Relaxed structures: Sc3HfCu2

Films of Sc3HfCu2 with (110) faces were cut to different thicknesses. Each has the bulk's composition, and bare surfaces. The in-plane lattice was held at the bulk's, and all atoms relaxed.

Sc3HfCu2 (P4mm), spin-polarized, relaxed in r2SCAN:
{"group": "P4mm", "cell": {"a": 3.208, "c": 11.252}, "sites": [["Cu", "1a", 0, 0, 0.6582], ["Cu", "1b", 0.5, 0.5, 0.153], ["Hf", "1b", 0.5, 0.5, 0.8045], ["Sc", "1a", 0, 0, 0.0014], ["Sc", "1a", 0, 0, 0.2968], ["Sc", "1b", 0.5, 0.5, 0.5086]]}

The (110) surface of Sc3HfCu2 (P4mm), 4.5 Å film, spin-polarized, relaxed in PBEsol:
12
Lattice="11.2174 0 0 0 4.4759 0 0 0 15.2386" pbc="T T F"
Sc 0.019 2.238 6.54
Sc 5.498 0 6.578
Cu 3.84 2.238 6.644
Sc 7.819 2.238 6.569
Hf 2.2 0 6.654
Cu 9.536 0 6.794
Cu 9.536 2.238 8.444
Cu 3.84 0 8.595
Hf 2.2 2.238 8.585
Sc 0.019 0 8.698
Sc 7.819 0 8.67
Sc 5.498 2.238 8.661

The (110) surface of Sc3HfCu2 (P4mm), 4.5 Å film, spin-polarized, relaxed in r2SCAN (doubtful):
12
Lattice="11.2572 0 0 0 4.5356 0 0 0 15.2386" pbc="T T F"
Sc 0.014 2.268 6.517
Hf 2.196 0 6.637
Sc 5.521 0 6.578
Sc 7.879 2.268 6.564
Cu 3.826 2.268 6.654
Cu 9.581 0 6.772
Cu 9.581 2.268 8.467
Cu 3.826 0 8.585
Hf 2.196 2.268 8.602
Sc 0.014 0 8.721
Sc 7.879 0 8.675
Sc 5.521 2.268 8.661

The (110) surface of Sc3HfCu2 (P4mm), 6.7 Å film, spin-polarized, relaxed in PBEsol:
18
Lattice="11.2174 0 0 0 4.4759 0 0 0 17.4771" pbc="T T F"
Sc 5.447 0 6.482
Sc 11.172 2.238 6.54
Sc 7.932 2.238 6.603
Hf 2.302 0 6.744
Cu 9.487 0 6.736
Cu 3.808 2.238 6.668
Cu 4.011 0 8.739
Sc 7.686 0 8.739
Sc 11.21 0 8.739
Hf 2.04 2.238 8.739
Sc 5.553 2.238 8.739
Cu 9.596 2.238 8.739
Hf 2.302 0 10.733
Cu 9.487 0 10.741
Cu 3.808 2.238 10.81
Sc 7.932 2.238 10.874
Sc 11.172 2.238 10.938
Sc 5.447 0 10.996

The (110) surface of Sc3HfCu2 (P4mm), 6.7 Å film, spin-polarized, relaxed in r2SCAN (doubtful):
18
Lattice="11.2572 0 0 0 4.5356 0 0 0 17.4771" pbc="T T F"
Sc 5.475 0 6.429
Sc 11.2 2.268 6.521
Cu 3.826 2.268 6.629
Sc 7.962 2.268 6.569
Cu 9.506 0 6.682
Hf 2.328 0 6.771
Cu 4.075 0 8.739
Sc 7.776 0 8.739
Sc 11.21 0 8.739
Hf 2.035 2.268 8.739
Sc 5.5 2.268 8.739
Cu 9.629 2.268 8.739
Hf 2.328 0 10.706
Cu 9.506 0 10.795
Cu 3.826 2.268 10.849
Sc 7.962 2.268 10.908
Sc 5.475 0 11.049
Sc 11.2 2.268 10.956

The (110) surface of Sc3HfCu2 (P4mm), 9.0 Å film, spin-polarized, relaxed in PBEsol:
24
Lattice="11.2174 0 0 0 4.4759 0 0 0 19.7157" pbc="T T F"
Sc 5.425 0 6.487
Sc 7.925 2.238 6.473
Sc 11.208 2.238 6.551
Cu 9.524 0 6.682
Cu 3.768 2.238 6.676
Hf 2.291 0 6.797
Cu 9.476 2.238 8.548
Sc 5.563 2.238 8.649
Sc 7.84 0 8.684
Sc 11.165 0 8.734
Cu 3.971 0 8.788
Hf 2.106 2.238 8.791
Hf 2.106 0 10.925
Cu 3.971 2.238 10.928
Sc 7.84 2.238 11.031
Sc 11.165 2.238 10.982
Sc 5.563 0 11.067
Cu 9.476 0 11.168
Hf 2.291 2.238 12.919
Cu 3.768 0 13.04
Cu 9.524 2.238 13.034
Sc 7.925 0 13.242
Sc 11.208 0 13.165
Sc 5.425 2.238 13.228

The (110) surface of Sc3HfCu2 (P4mm), 9.0 Å film, spin-polarized, relaxed in r2SCAN (doubtful):
24
Lattice="11.2572 0 0 0 4.5356 0 0 0 19.7157" pbc="T T F"
Sc 5.447 0 6.38
Sc 7.966 2.268 6.388
Sc 0.008 2.268 6.513
Cu 3.777 2.268 6.644
Cu 9.534 0 6.651
Hf 2.298 0 6.786
Cu 9.466 2.268 8.482
Sc 5.577 2.268 8.636
Cu 4.047 0 8.734
Sc 7.858 0 8.682
Sc 11.174 0 8.719
Hf 2.137 2.268 8.795
Hf 2.137 0 10.921
Cu 4.047 2.268 10.981
Sc 7.858 2.268 11.033
Sc 11.174 2.268 10.997
Sc 5.577 0 11.08
Cu 9.466 0 11.233
Hf 2.298 2.268 12.929
Cu 3.777 0 13.072
Cu 9.534 2.268 13.065
Sc 0.008 0 13.203
Sc 7.966 0 13.328
Sc 5.447 2.268 13.335
